Relaxed structures: W3MoS8

In W3MoS8, every W atom was replaced by Nb or Sn. Each began in the structure of W3MoS8, and the atoms and the lattice relaxed within its symmetry.

W3MoS8 (P-6m2), relaxed in r2SCAN+D3(BJ)-ATM+SOC:
{"group": "P-6m2", "cell": {"a": 3.171, "c": 25.047}, "sites": [["Mo", "1b", 0, 0, 0.5], ["S", "2g", 0, 0, 0.1879], ["S", "2g", 0, 0, 0.3125], ["S", "2h", "1/3", "2/3", 0.0623], ["S", "2h", "1/3", "2/3", 0.4379], ["W", "1a", 0, 0, 0], ["W", "2h", "1/3", "2/3", 0.2502]]}

Sn3MoS8 (P-6m2), unstable to distortion according to a learned potential, relaxed in PBE+D3(BJ):
{"group": "P-6m2", "cell": {"a": 3.477, "c": 23.816}, "sites": [["Mo", "1b", 0, 0, 0.5], ["S", "2g", 0, 0, 0.1854], ["S", "2g", 0, 0, 0.3221], ["S", "2h", "1/3", "2/3", 0.0683], ["S", "2h", "1/3", "2/3", 0.4384], ["Sn", "1a", 0, 0, 0], ["Sn", "2h", "1/3", "2/3", 0.2535]]}

Sn3MoS8 (P-6m2), unstable to distortion according to a learned potential, relaxed in r2SCAN+D3(BJ)-ATM+SOC:
{"group": "P-6m2", "cell": {"a": 3.477, "c": 24.723}, "sites": [["Mo", "1b", 0, 0, 0.5], ["S", "2g", 0, 0, 0.1888], ["S", "2g", 0, 0, 0.3192], ["S", "2h", "1/3", "2/3", 0.0652], ["S", "2h", "1/3", "2/3", 0.4405], ["Sn", "1a", 0, 0, 0], ["Sn", "2h", "1/3", "2/3", 0.2539]]}
